CdZn2Ga2O6 (R3m)

This crystal was derived from CdZn2In2O6 (R3m; itself made from Zn3In2O6 by substitution) by replacing In by Ga.

The geometry is from PBE (420 eV cutoff) under symmetry constraints. Single-point runs followed with the hybrid HSE06 and r2SCAN. Values from the machine-learned potential SevenNet-0 follow a separate relaxation.

Computing times, on virtual CPUs of a shared Intel Xeon (Granite Rapids) server
Method | k-points | One run
PBE | 8×8×8 | 2.9 min on 1 CPU
r2SCAN | 8×8×8 | 93 s on 1 CPU
HSE06 | 5×5×5 | 4.1 min on 2 CPUs
SevenNet-0 | n/a | under 1 s on 1 CPU
One run is the wall time to compute the 11-atom cell from scratch, at fixed geometry with those k-points, plus any analysis of its bands, orbitals and charges, which differs between methods.

data_CdZn2Ga2O6
_symmetry_space_group_name_H-M 'R3m'
_symmetry_Int_Tables_number 160
_cell_length_a 3.27
_cell_length_b 3.27
_cell_length_c 43.44
_cell_angle_alpha 90
_cell_angle_beta 90
_cell_angle_gamma 120
loop_
_atom_site_label
_atom_site_fract_x
_atom_site_fract_y
_atom_site_fract_z
O1 0 0 0.0856
O2 0 0 0.9198
O3 0 0 0.7982
O4 0 0 0.1782
O5 0 0 0.6915
O6 0 0 0.3144
Zn1 0 0 0.738
Zn2 0 0 0.2691
Cd1 0 0 0.8691
Ga1 0 0 0.0035
Ga2 0 0 0.1326

Zn has 4 O at 1.97 to 2.02 Å; Cd has 4 O at 2.16 to 2.20 Å.

Band gap (eV): PBE gives 0.39, HSE06 gives 1.92, r2SCAN gives 0.75
Formation energy (eV/atom): PBE gives −1.459, SevenNet-0 gives −1.515
Volume per atom (Å³): PBE gives 12.19, SevenNet-0 gives 12.22
Bulk modulus (GPa): SevenNet-0 gives 144
Harmonic-mean electron mass (m_e): PBE gives 0.141, r2SCAN gives 0.192
Harmonic-mean hole mass (m_e): PBE gives 1.00, r2SCAN gives 1.17

In PBE the gap is direct; the valence edge is mainly O p and Zn d.

At 0 K, SevenNet-0 finds no imaginary vibration in a supercell of 44 atoms.